Relaxed structures: Ga4TeSe2S

Biaxial strain was applied to Ga4TeSe2S in the (001) plane. Positive strain is tensile. Indices refer to the conventional cell of the ordered crystal (Cm). The atoms and the rest of the lattice relaxed, so that the only stress is the imposed one.

Ga4TeSe2S (Cm), unstable to distortion according to a learned potential, relaxed in rev-vdW-DF2 (VASP):
{"group": "Cm", "cell": {"a": 10.917, "b": 6.347, "c": 7.721, "beta": 133.76}, "sites": [["Ga", "4b", 0.0132, 0.27, 0.0203], ["Ga", "4b", 0.4949, 0.2404, 0.4857], ["S", "2a", 0.1582, 0.5, 0.4931], ["Se", "2a", 0.3164, 0, 0.4833], ["Se", "2a", 0.3388, 0.5, 0.1556], ["Te", "2a", 0.1704, 0, 0.856]]}

Ga4TeSe2S (Cm), unstable to distortion according to a learned potential, relaxed in LDA (GPAW):
{"group": "Cm", "cell": {"a": 10.539, "b": 6.206, "c": 7.459, "beta": 133.74}, "sites": [["Ga", "4b", 0.0128, 0.2748, 0.0218], ["Ga", "4b", 0.4951, 0.2414, 0.4856], ["S", "2a", 0.1656, 0.5, 0.4949], ["Se", "2a", 0.3111, 0, 0.4815], ["Se", "2a", 0.336, 0.5, 0.1452], ["Te", "2a", 0.1714, 0, 0.8637]]}

Ga4TeSe2S (Cm), -2.4% biaxial strain in the (001) plane, relaxed in rev-vdW-DF2 (VASP):
{"group": "Cm", "cell": {"a": 10.647, "b": 6.195, "c": 7.678, "beta": 132.28}, "sites": [["Ga", "4b", 0.0153, 0.2708, 0.0259], ["Ga", "4b", 0.4947, 0.2415, 0.4849], ["S", "2a", 0.162, 0.5, 0.4902], ["Se", "2a", 0.3101, 0, 0.4795], ["Se", "2a", 0.3403, 0.5, 0.1559], ["Te", "2a", 0.1677, 0, 0.8527]]}

Ga4TeSe2S (Cm), -2.4% biaxial strain in the (001) plane, relaxed in LDA (GPAW):
{"group": "Cm", "cell": {"a": 10.288, "b": 6.056, "c": 7.414, "beta": 132.15}, "sites": [["Ga", "4b", 0.0151, 0.2743, 0.0271], ["Ga", "4b", 0.4949, 0.2429, 0.4853], ["S", "2a", 0.1683, 0.5, 0.4901], ["Se", "2a", 0.3051, 0, 0.4782], ["Se", "2a", 0.3373, 0.5, 0.146], ["Te", "2a", 0.1693, 0, 0.8609]]}

Ga4TeSe2S (Cm), -1.2% biaxial strain in the (001) plane, relaxed in rev-vdW-DF2 (VASP):
{"group": "Cm", "cell": {"a": 10.78, "b": 6.271, "c": 7.696, "beta": 133.04}, "sites": [["Ga", "4b", 0.0142, 0.2706, 0.023], ["Ga", "4b", 0.4948, 0.2409, 0.4853], ["S", "2a", 0.1601, 0.5, 0.4918], ["Se", "2a", 0.3133, 0, 0.4815], ["Se", "2a", 0.3395, 0.5, 0.1556], ["Te", "2a", 0.1691, 0, 0.8545]]}

Ga4TeSe2S (Cm), -1.2% biaxial strain in the (001) plane, relaxed in LDA (GPAW):
{"group": "Cm", "cell": {"a": 10.417, "b": 6.13, "c": 7.433, "beta": 132.97}, "sites": [["Ga", "4b", 0.0138, 0.2745, 0.0243], ["Ga", "4b", 0.495, 0.242, 0.4854], ["S", "2a", 0.167, 0.5, 0.4926], ["Se", "2a", 0.3083, 0, 0.4802], ["Se", "2a", 0.3367, 0.5, 0.1453], ["Te", "2a", 0.1704, 0, 0.8625]]}

Ga4TeSe2S (Cm), +1.2% biaxial strain in the (001) plane, relaxed in rev-vdW-DF2 (VASP):
{"group": "Cm", "cell": {"a": 11.041, "b": 6.424, "c": 7.749, "beta": 134.45}, "sites": [["Ga", "4b", 0.0123, 0.2691, 0.0179], ["Ga", "4b", 0.4951, 0.2399, 0.4861], ["S", "2a", 0.1565, 0.5, 0.4945], ["Se", "2a", 0.3192, 0, 0.4847], ["Se", "2a", 0.338, 0.5, 0.1557], ["Te", "2a", 0.1716, 0, 0.8571]]}

Ga4TeSe2S (Cm), +1.2% biaxial strain in the (001) plane, relaxed in LDA (GPAW):
{"group": "Cm", "cell": {"a": 10.669, "b": 6.279, "c": 7.484, "beta": 134.42}, "sites": [["Ga", "4b", 0.0118, 0.2748, 0.0197], ["Ga", "4b", 0.4952, 0.2408, 0.4858], ["S", "2a", 0.164, 0.5, 0.4966], ["Se", "2a", 0.3141, 0, 0.4827], ["Se", "2a", 0.3357, 0.5, 0.1453], ["Te", "2a", 0.1723, 0, 0.8645]]}

Ga4TeSe2S (Cm), +2.4% biaxial strain in the (001) plane, relaxed in rev-vdW-DF2 (VASP):
{"group": "Cm", "cell": {"a": 10.988, "b": 6.5, "c": 7.781, "beta": 134.13}, "sites": [["Ga", "4b", 0.0119, 0.268, 0.0081], ["Ga", "4b", 0.4951, 0.2395, 0.5036], ["S", "2a", 0.1543, 0.5, 0.8133], ["Se", "2a", 0.3221, 0, 0.1579], ["Se", "2a", 0.3369, 0.5, 0.5177], ["Te", "2a", 0.1729, 0, 0.4878]]}

Ga4TeSe2S (Cm), +2.4% biaxial strain in the (001) plane, relaxed in LDA (GPAW):
{"group": "Cm", "cell": {"a": 10.611, "b": 6.354, "c": 7.516, "beta": 134.1}, "sites": [["Ga", "4b", 0.0111, 0.2746, 0.0047], ["Ga", "4b", 0.4952, 0.2402, 0.5044], ["S", "2a", 0.1621, 0.5, 0.8261], ["Se", "2a", 0.317, 0, 0.1499], ["Se", "2a", 0.335, 0.5, 0.5244], ["Te", "2a", 0.1733, 0, 0.4814]]}

Ga4TeSe2S (Cm), +2.4% biaxial strain in the (001) plane, other dimensions held, relaxed in rev-vdW-DF2 (VASP):
{"group": "Cm", "cell": {"a": 11.151, "b": 6.5, "c": 7.809, "beta": 134.34}, "sites": [["Ga", "4b", 0.0161, 0.2685, 0.008], ["Ga", "4b", 0.4938, 0.2398, 0.5032], ["S", "2a", 0.1512, 0.5, 0.8126], ["Se", "2a", 0.3211, 0, 0.1582], ["Se", "2a", 0.3382, 0.5, 0.5193], ["Te", "2a", 0.1696, 0, 0.4875]]}

Ga4TeSe2S (Cm), +2.4% biaxial strain in the (001) plane, other dimensions held, relaxed in LDA (GPAW):
{"group": "Cm", "cell": {"a": 10.785, "b": 6.354, "c": 7.54, "beta": 134.3}, "sites": [["Ga", "4b", 0.0157, 0.2755, 0.005], ["Ga", "4b", 0.4939, 0.2408, 0.5038], ["S", "2a", 0.1582, 0.5, 0.8249], ["Se", "2a", 0.3159, 0, 0.1503], ["Se", "2a", 0.3367, 0.5, 0.5262], ["Te", "2a", 0.17, 0, 0.4811]]}
